Relaxed structures from a DFT study of interstitial H in TiO2 (I41/amd)

They can include metastable forms and reference structures, such as a clean host or a free molecule. Learned potentials proposed many of the starting structures, and made any amorphous part.

A periodic cell (HO48Ti24, net moment 1 μB), relaxed in DD-RSH-CAM:
73
Lattice="0 0 9.58 -7.5551 7.5551 0 -9.4438 -1.8888 4.79" pbc="T T T"
H -1.198 0.936 1.032
Ti -3.777 2.844 1.192
Ti -7.52 6.455 1.219
O -5.662 2.826 1.62
O -9.436 6.598 1.611
O -7.546 2.803 3.154
O -3.78 2.844 3.16
O -7.541 6.548 3.165
O -11.32 6.601 3.16
Ti -9.445 2.832 3.549
Ti -5.644 -0.943 3.605
Ti -5.654 2.825 3.591
Ti -9.438 6.613 3.581
O -5.636 0.947 4.028
O -1.863 0.949 3.958
O -13.189 4.718 4.015
O -9.44 4.688 3.984
O -5.649 4.719 4.018
O -9.399 0.919 4.055
O -9.438 6.553 5.51
O -5.673 -0.951 5.557
O -13.239 2.838 5.554
O -5.689 2.836 5.561
O -9.443 2.855 5.562
O -9.692 -0.948 5.671
Ti -5.65 0.947 6
Ti -1.911 0.964 5.968
Ti -9.422 1.098 6.008
Ti -13.205 4.729 5.977
Ti -5.653 4.712 5.979
Ti -9.448 4.783 5.963
O -7.58 0.908 6.411
O -11.337 0.97 6.397
O -11.337 4.731 6.403
O -7.544 4.728 6.418
O -15.12 4.752 6.399
O -3.852 0.951 6.454
O -13.229 4.735 7.939
O -5.661 4.719 7.95
O -9.436 4.76 7.941
O -5.704 0.946 7.98
O -1.889 0.942 7.991
O -9.448 1.003 7.959
Ti -7.549 4.71 8.348
Ti -7.555 0.931 8.38
Ti -3.776 0.945 8.378
Ti -11.331 0.955 8.382
Ti -15.098 4.725 8.385
Ti -11.324 4.731 8.372
O -7.577 -0.95 8.817
O -7.554 2.838 8.805
O -3.791 2.84 8.809
O -11.336 2.877 8.77
O -11.349 6.623 8.806
O -7.504 6.621 8.848
O -7.548 0.937 10.35
O -11.34 1.026 10.294
O -15.094 4.719 10.347
O -11.328 4.738 10.335
O -3.739 0.95 10.359
O -7.55 4.688 10.359
Ti -11.344 2.83 10.748
Ti -7.522 -0.969 10.791
Ti -7.542 2.773 10.781
Ti -11.327 6.604 10.771
O -9.37 -0.945 11.248
O -5.65 -0.934 11.205
O -13.222 2.849 11.198
O -9.431 2.833 11.201
O -11.33 2.797 12.729
O -7.518 -0.957 12.775
Ti -9.437 -0.948 13.086
Ti -13.214 2.83 13.169
